Relaxed structures: Hf2Ni4ZnGa

A uniaxial stress strained Hf2Ni4ZnGa along [1-100]. Positive strain is tensile. The atoms and the rest of the lattice relaxed, so that the only stress is the imposed one.

Hf2Ni4ZnGa (P-3m1), -1.6% uniaxial strain along [1-100], relaxed in r2SCAN (VASP):
{"group": "C2/m", "cell": {"a": 6.88, "b": 4.064, "c": 7.983, "beta": 90.08}, "sites": [["Ga", "2c", 0, 0, 0.5], ["Hf", "4i", 0.1689, 0.5, 0.7514], ["Ni", "4i", 0.1653, 0.5, 0.0867], ["Ni", "4i", 0.1653, 0.5, 0.4133], ["Zn", "2a", 0, 0, 0]]}

Hf2Ni4ZnGa (P-3m1), -1.6% uniaxial strain along [1-100], relaxed in PBEsol (VASP):
{"group": "C2/m", "cell": {"a": 6.87, "b": 4.059, "c": 7.907, "beta": 90.09}, "sites": [["Ga", "2c", 0, 0, 0.5], ["Hf", "4i", 0.169, 0.5, 0.7515], ["Ni", "4i", 0.1652, 0.5, 0.0867], ["Ni", "4i", 0.1652, 0.5, 0.4131], ["Zn", "2a", 0, 0, 0]]}

Hf2Ni4ZnGa (P-3m1), -0.8% uniaxial strain along [1-100], relaxed in r2SCAN (VASP):
{"group": "C2/m", "cell": {"a": 6.936, "b": 4.05, "c": 7.965, "beta": 90.04}, "sites": [["Ga", "2c", 0, 0, 0.5], ["Hf", "4i", 0.1677, 0.5, 0.7514], ["Ni", "4i", 0.166, 0.5, 0.0865], ["Ni", "4i", 0.166, 0.5, 0.4134], ["Zn", "2a", 0, 0, 0]]}

Hf2Ni4ZnGa (P-3m1), -0.8% uniaxial strain along [1-100], relaxed in PBEsol (VASP):
{"group": "C2/m", "cell": {"a": 6.926, "b": 4.045, "c": 7.889, "beta": 90.04}, "sites": [["Ga", "2c", 0, 0, 0.5], ["Hf", "4i", 0.1678, 0.5, 0.7515], ["Ni", "4i", 0.166, 0.5, 0.0866], ["Ni", "4i", 0.166, 0.5, 0.4132], ["Zn", "2a", 0, 0, 0]]}

Hf2Ni4ZnGa (P-3m1), +0.8% uniaxial strain along [1-100], relaxed in r2SCAN (VASP):
{"group": "C2/m", "cell": {"a": 7.048, "b": 4.023, "c": 7.932, "beta": 90.04}, "sites": [["Ga", "2c", 0, 0, 0.5], ["Hf", "4i", 0.1656, 0.5, 0.2487], ["Ni", "4i", 0.1673, 0.5, 0.5866], ["Ni", "4i", 0.1673, 0.5, 0.9137], ["Zn", "2a", 0, 0, 0]]}

Hf2Ni4ZnGa (P-3m1), +0.8% uniaxial strain along [1-100], relaxed in PBEsol (VASP):
{"group": "C2/m", "cell": {"a": 7.038, "b": 4.017, "c": 7.857, "beta": 90.05}, "sites": [["Ga", "2c", 0, 0, 0.5], ["Hf", "4i", 0.1656, 0.5, 0.2485], ["Ni", "4i", 0.1673, 0.5, 0.5868], ["Ni", "4i", 0.1673, 0.5, 0.9136], ["Zn", "2a", 0, 0, 0]]}

Hf2Ni4ZnGa (P-3m1), +1.6% uniaxial strain along [1-100], relaxed in r2SCAN (VASP):
{"group": "C2/m", "cell": {"a": 7.104, "b": 4.01, "c": 7.916, "beta": 90.09}, "sites": [["Ga", "2c", 0, 0, 0.5], ["Hf", "4i", 0.1647, 0.5, 0.2487], ["Ni", "4i", 0.1679, 0.5, 0.5866], ["Ni", "4i", 0.1679, 0.5, 0.9137], ["Zn", "2a", 0, 0, 0]]}

Hf2Ni4ZnGa (P-3m1), +1.6% uniaxial strain along [1-100], relaxed in PBEsol (VASP):
{"group": "C2/m", "cell": {"a": 7.094, "b": 4.003, "c": 7.842, "beta": 90.1}, "sites": [["Ga", "2c", 0, 0, 0.5], ["Hf", "4i", 0.1646, 0.5, 0.2485], ["Ni", "4i", 0.1679, 0.5, 0.5867], ["Ni", "4i", 0.168, 0.5, 0.9136], ["Zn", "2a", 0, 0, 0]]}

Hf2Ni4ZnGa (P-3m1), +1.6% uniaxial strain along [1-100], other dimensions held, relaxed in r2SCAN (VASP):
{"group": "C2/m", "cell": {"a": 7.104, "b": 4.037, "c": 7.948, "beta": 90.0}, "sites": [["Ga", "2c", 0, 0, 0.5], ["Hf", "4i", 0.1653, 0.5, 0.2487], ["Ni", "4i", 0.1675, 0.5, 0.5865], ["Ni", "4i", 0.1676, 0.5, 0.9138], ["Zn", "2a", 0, 0, 0]]}

Hf2Ni4ZnGa (P-3m1), +1.6% uniaxial strain along [1-100], other dimensions held, relaxed in PBEsol (VASP):
{"group": "C2/m", "cell": {"a": 7.094, "b": 4.031, "c": 7.873, "beta": 90.0}, "sites": [["Ga", "2c", 0, 0, 0.5], ["Hf", "4i", 0.1653, 0.5, 0.2485], ["Ni", "4i", 0.1675, 0.5, 0.5866], ["Ni", "4i", 0.1676, 0.5, 0.9137], ["Zn", "2a", 0, 0, 0]]}
